Computed properties of InAlNSb (P2221)

InAlNSb was built from InAlAsSb (P2221; itself made from InSb by substitution) by replacing As by N.

Method
The DFT code relaxed the cell in PBEsol, with the DFT code's soft PAW datasets, plane waves to 420 eV, Gaussian smearing of 0.1 eV. A copy was also relaxed with the hybrid HSE06, the machine-learned potential MACE-MPA-0 and r2SCAN.

Computing times, on virtual CPUs of a shared AMD EPYC server
Method | k-points | One run
PBEsol | 7×7×7 | 50 s on 1 CPU
r2SCAN | 7×7×7 | 54 s on 1 CPU
HSEsol | 7×7×7 | 72 s on 6 CPUs
HSE06 | 7×7×7 | 72 s on 6 CPUs
MACE-MPA-0 | n/a | under 1 s on 1 CPU
One run is the wall time to compute the 8-atom cell from scratch, at fixed geometry with those k-points, plus any analysis of its bands, orbitals and charges, which differs between methods.

A machine-learned potential finds that this structure, once disturbed, distorts and gains at least 66 meV per atom. PBEsol: This metal's phonons change too much with the k-mesh or smearing to give. HSE06 tends to make a metal's bands too wide and its moments too large, so a GGA is often nearer to measurement. The density of states is a broadened average over interpolated bands, and can be 20% or more from the value at the Fermi level itself.

Structure
The crystal is orthorhombic (P2221). Its primitive cell in fractional coordinates:
a, b, c = 6.238, 5.188, 5.117 Å; α, β, γ = 90°, 90°, 90°
Al 0.8591 0 0
Al 0.1409 0 0.5
N 0 0.7979 0.25
N 0 0.2021 0.75
In 0.1719 0.5 0
In 0.8281 0.5 0.5
Sb 0.5 0.2045 0.25
Sb 0.5 0.7955 0.75

Properties
Property | Method and value
Formation energy (eV/atom) | PBEsol gives −0.045, HSE06 gives −0.004, MACE-MPA-0 gives −0.166, r2SCAN gives −0.104
Volume per atom (Å³) | PBEsol gives 20.70, HSE06 gives 20.65, MACE-MPA-0 gives 20.92, r2SCAN gives 20.83
Density of states at E_F (states/eV per atom) | PBEsol gives 0.47, HSE06 gives 0.33, r2SCAN gives 0.42

It has no band gap in PBEsol. It has none in HSEsol or HSE06 either.

Stability
At 0 K, PBEsol finds it unstable, with imaginary vibration at the zone centre (down to 42i cm⁻¹).